Relaxed structures: CdZnTe2

Biaxial strain was applied to CdZnTe2 in the (001) plane. Positive strain is tensile. The atoms and the rest of the lattice relaxed, so that the only stress is the imposed one.

CdZnTe2 (Pmm2), relaxed in PBE (VASP):
{"group": "Pmm2", "cell": {"a": 4.512, "b": 4.512, "c": 19.316}, "sites": [["Cd", "1a", 0, 0, 0.9917], ["Cd", "1d", 0.5, 0.5, 0.1708], ["Cd", "1d", 0.5, 0.5, 0.5041], ["Te", "1b", 0, 0.5, 0.0813], ["Te", "1b", 0, 0.5, 0.4142], ["Te", "1b", 0, 0.5, 0.7479], ["Te", "1c", 0.5, 0, 0.2608], ["Te", "1c", 0.5, 0, 0.5941], ["Te", "1c", 0.5, 0, 0.9017], ["Zn", "1a", 0, 0, 0.3375], ["Zn", "1a", 0, 0, 0.6708], ["Zn", "1d", 0.5, 0.5, 0.8251]]}

CdZnTe2 (Pmm2), +0.5% biaxial strain in the (001) plane, relaxed in PBE (VASP):
{"group": "Pmm2", "cell": {"a": 4.534, "b": 4.535, "c": 19.202}, "sites": [["Cd", "1a", 0, 0, 0.9917], ["Cd", "1d", 0.5, 0.5, 0.1708], ["Cd", "1d", 0.5, 0.5, 0.5042], ["Te", "1b", 0, 0.5, 0.0812], ["Te", "1b", 0, 0.5, 0.4142], ["Te", "1b", 0, 0.5, 0.7479], ["Te", "1c", 0.5, 0, 0.2608], ["Te", "1c", 0.5, 0, 0.5941], ["Te", "1c", 0.5, 0, 0.9017], ["Zn", "1a", 0, 0, 0.3375], ["Zn", "1a", 0, 0, 0.6707], ["Zn", "1d", 0.5, 0.5, 0.8251]]}

CdZnTe2 (Pmm2), +1% biaxial strain in the (001) plane, relaxed in PBE (VASP):
{"group": "Pmm2", "cell": {"a": 4.557, "b": 4.557, "c": 19.087}, "sites": [["Cd", "1a", 0, 0, 0.9917], ["Cd", "1d", 0.5, 0.5, 0.1708], ["Cd", "1d", 0.5, 0.5, 0.5042], ["Te", "1b", 0, 0.5, 0.0812], ["Te", "1b", 0, 0.5, 0.4142], ["Te", "1b", 0, 0.5, 0.7479], ["Te", "1c", 0.5, 0, 0.2608], ["Te", "1c", 0.5, 0, 0.5942], ["Te", "1c", 0.5, 0, 0.9017], ["Zn", "1a", 0, 0, 0.3375], ["Zn", "1a", 0, 0, 0.6707], ["Zn", "1d", 0.5, 0.5, 0.8251]]}

CdZnTe2 (Pmm2), +1.5% biaxial strain in the (001) plane, relaxed in PBE (VASP):
{"group": "Pmm2", "cell": {"a": 4.58, "b": 4.58, "c": 18.975}, "sites": [["Cd", "1a", 0, 0, 0.9916], ["Cd", "1d", 0.5, 0.5, 0.1709], ["Cd", "1d", 0.5, 0.5, 0.5042], ["Te", "1b", 0, 0.5, 0.0812], ["Te", "1b", 0, 0.5, 0.4143], ["Te", "1b", 0, 0.5, 0.7478], ["Te", "1c", 0.5, 0, 0.2609], ["Te", "1c", 0.5, 0, 0.5942], ["Te", "1c", 0.5, 0, 0.9016], ["Zn", "1a", 0, 0, 0.3376], ["Zn", "1a", 0, 0, 0.6707], ["Zn", "1d", 0.5, 0.5, 0.8249]]}

CdZnTe2 (Pmm2), +1.5% biaxial strain in the (001) plane, other dimensions held, relaxed in PBE (VASP):
{"group": "Pmm2", "cell": {"a": 4.58, "b": 4.58, "c": 19.316}, "sites": [["Cd", "1a", 0, 0, 0.9918], ["Cd", "1d", 0.5, 0.5, 0.1707], ["Cd", "1d", 0.5, 0.5, 0.5041], ["Te", "1b", 0, 0.5, 0.0813], ["Te", "1b", 0, 0.5, 0.4142], ["Te", "1b", 0, 0.5, 0.748], ["Te", "1c", 0.5, 0, 0.2606], ["Te", "1c", 0.5, 0, 0.594], ["Te", "1c", 0.5, 0, 0.9019], ["Zn", "1a", 0, 0, 0.3374], ["Zn", "1a", 0, 0, 0.6707], ["Zn", "1d", 0.5, 0.5, 0.8252]]}
